Crystal record: Li2PbTe3 (Imm2)

This crystal was derived from Cu2SnTe3 (Imm2) by replacing Sn by Pb, then replacing Cu by Li.

r2SCAN: meta-GGA DFT, gave the structure
HSE06: hybrid DFT, relaxed for itself
PBEsol: plane-wave DFT, relaxed for itself
PET-OMat-S: machine-learned potential, relaxed for itself

Computing times, on virtual CPUs of a shared AMD EPYC server
Method | k-points | One run
r2SCAN | 9×9×9 | 2.8 min on 1 CPU
PBEsol | 9×9×9 | 2 min on 1 CPU
HSE06 | 9×9×9 | 72 s on 16 CPUs
PET-OMat-S | n/a | under 1 s on 1 CPU
One run is the wall time to compute the 6-atom cell from scratch, at fixed geometry with those k-points, plus any analysis of its bands, orbitals and charges, which differs between methods.

Spin-orbit coupling is left out of the properties listed below, though the crystal holds Pb and Te.

Property | r2SCAN | HSE06 | PBEsol | PET-OMat-S
Band gap (eV) | 0.17 | 0.59 | 0.00 | n/a
Formation energy (eV/atom) | −0.607 | −0.583 | −0.429 | −0.499
Volume per atom (Å³) | 33.67 | 33.40 | 32.34 | 34.29
Harmonic-mean electron mass (m_e) | n/a | 0.238 | n/a | n/a
Harmonic-mean hole mass (m_e) | n/a | 0.44 | n/a | n/a
Highest TO phonon at Γ (cm⁻¹) | 334 | n/a | 353 | 321

At 0 K, r2SCAN finds no imaginary vibration at the zone centre, though PBEsol finds a vibration that is very soft or unstable.

data_Li2PbTe3
_symmetry_space_group_name_H-M 'Imm2'
_symmetry_Int_Tables_number 44
_cell_length_a 4.604
_cell_length_b 13.707
_cell_length_c 6.402
_cell_angle_alpha 90
_cell_angle_beta 90
_cell_angle_gamma 90
loop_
_atom_site_label
_atom_site_fract_x
_atom_site_fract_y
_atom_site_fract_z
Li1 0 0.3298 0.9965
Pb1 0 0 0.0324
Te1 0 0.5 0.2441
Te2 0 0.1735 0.2679

Li has 4 Te at 2.73 to 2.82 Å.